Relaxed structures: CrCl2

In CrCl2, every Cr atom was replaced by Fe or Pd. Each began in the structure of CrCl2, and the atoms and the lattice relaxed within its symmetry.

CrCl2 (Pnn2), spin-polarized, relaxed in PBEsol (GPAW):
{"group": "Pnn2", "cell": {"a": 5.9, "b": 6.421, "c": 3.367}, "sites": [["Cl", "4c", 0.2236, 0.8487, 0.5014], ["Cr", "2a", 0, 0, 0.9973]]}

FeCl2 (Pnn2), spin-polarized, relaxed in PBEsol (GPAW):
{"group": "Pnn2", "cell": {"a": 5.507, "b": 5.796, "c": 3.612}, "sites": [["Cl", "4c", 0.2289, 0.8295, 0.4983], ["Fe", "2a", 0, 0, 0.0034]]}

PdCl2 (Pnnm), unstable to distortion according to a learned potential, relaxed in PBEsol (GPAW):
{"group": "Pnnm", "cell": {"a": 6.59, "b": 6.715, "c": 3.391}, "sites": [["Cl", "4g", 0.1713, 0.8371, 0.5], ["Pd", "2a", 0, 0, 0]]}

PdCl2 (Pnnm), held on the lattice of CrCl2, relaxed in PBEsol (GPAW):
{"group": "Pnnm", "cell": {"a": 5.896, "b": 6.42, "c": 3.367}, "sites": [["Cl", "4g", 0.2124, 0.8408, 0.5], ["Pd", "2a", 0, 0, 0]]}
